Relaxed structures: BeZn2Se2Te

In BeZn2Se2Te, every Be atom was replaced by Mg or Cd. Each began in the structure of BeZn2Se2Te, and the atoms and the lattice relaxed within its symmetry.

BeZn2Se2Te (P3m1), relaxed in MS2 (GPAW):
{"group": "P3m1", "cell": {"a": 3.99, "c": 9.752}, "sites": [["Be", "1b", "1/3", "2/3", 0.347], ["Se", "1b", "1/3", "2/3", 0.5746], ["Se", "1c", "2/3", "1/3", 0.9096], ["Te", "1a", 0, 0, 0.2638], ["Zn", "1a", 0, 0, 0.9958], ["Zn", "1c", "2/3", "1/3", 0.6594]]}

BeZn2Se2Te (P3m1), relaxed in rMS-RPBEl (VASP):
{"group": "P3m1", "cell": {"a": 4.042, "c": 9.861}, "sites": [["Be", "1b", "1/3", "2/3", 0.3467], ["Se", "1b", "1/3", "2/3", 0.5744], ["Se", "1c", "2/3", "1/3", 0.9099], ["Te", "1a", 0, 0, 0.2633], ["Zn", "1a", 0, 0, 0.9947], ["Zn", "1c", "2/3", "1/3", 0.661]]}

MgZn2Se2Te (P3m1), relaxed in HSE06 (our DFT code):
{"group": "P3m1", "cell": {"a": 4.184, "c": 10.399}, "sites": [["Mg", "1b", "1/3", "2/3", 0.3515], ["Se", "1b", "1/3", "2/3", 0.5988], ["Se", "1c", "2/3", "1/3", 0.9094], ["Te", "1a", 0, 0, 0.236], ["Zn", "1a", 0, 0, 0.9817], ["Zn", "1c", "2/3", "1/3", 0.6726]]}

MgZn2Se2Te (P3m1), relaxed in MS2 (GPAW):
{"group": "P3m1", "cell": {"a": 4.157, "c": 10.334}, "sites": [["Mg", "1b", "1/3", "2/3", 0.3518], ["Se", "1b", "1/3", "2/3", 0.6003], ["Se", "1c", "2/3", "1/3", 0.9095], ["Te", "1a", 0, 0, 0.2338], ["Zn", "1a", 0, 0, 0.9814], ["Zn", "1c", "2/3", "1/3", 0.6732]]}

MgZn2Se2Te (P3m1), relaxed in rMS-RPBEl (VASP):
{"group": "P3m1", "cell": {"a": 4.205, "c": 10.471}, "sites": [["Mg", "1b", "1/3", "2/3", 0.3509], ["Se", "1b", "1/3", "2/3", 0.5987], ["Se", "1c", "2/3", "1/3", 0.9092], ["Te", "1a", 0, 0, 0.2344], ["Zn", "1a", 0, 0, 0.9835], ["Zn", "1c", "2/3", "1/3", 0.6733]]}

CdZn2Se2Te (P3m1), relaxed in HSE06 (our DFT code):
{"group": "P3m1", "cell": {"a": 4.217, "c": 10.498}, "sites": [["Cd", "1b", "1/3", "2/3", 0.3528], ["Se", "1b", "1/3", "2/3", 0.6036], ["Se", "1c", "2/3", "1/3", 0.9092], ["Te", "1a", 0, 0, 0.2312], ["Zn", "1a", 0, 0, 0.9792], ["Zn", "1c", "2/3", "1/3", 0.6741]]}

CdZn2Se2Te (P3m1), relaxed in MS2 (GPAW):
{"group": "P3m1", "cell": {"a": 4.171, "c": 10.412}, "sites": [["Cd", "1b", "1/3", "2/3", 0.3525], ["Se", "1b", "1/3", "2/3", 0.604], ["Se", "1c", "2/3", "1/3", 0.9094], ["Te", "1a", 0, 0, 0.2303], ["Zn", "1a", 0, 0, 0.9797], ["Zn", "1c", "2/3", "1/3", 0.6741]]}

CdZn2Se2Te (P3m1), relaxed in rMS-RPBEl (VASP):
{"group": "P3m1", "cell": {"a": 4.231, "c": 10.522}, "sites": [["Cd", "1b", "1/3", "2/3", 0.3522], ["Se", "1b", "1/3", "2/3", 0.604], ["Se", "1c", "2/3", "1/3", 0.9094], ["Te", "1a", 0, 0, 0.2311], ["Zn", "1a", 0, 0, 0.9795], ["Zn", "1c", "2/3", "1/3", 0.6738]]}
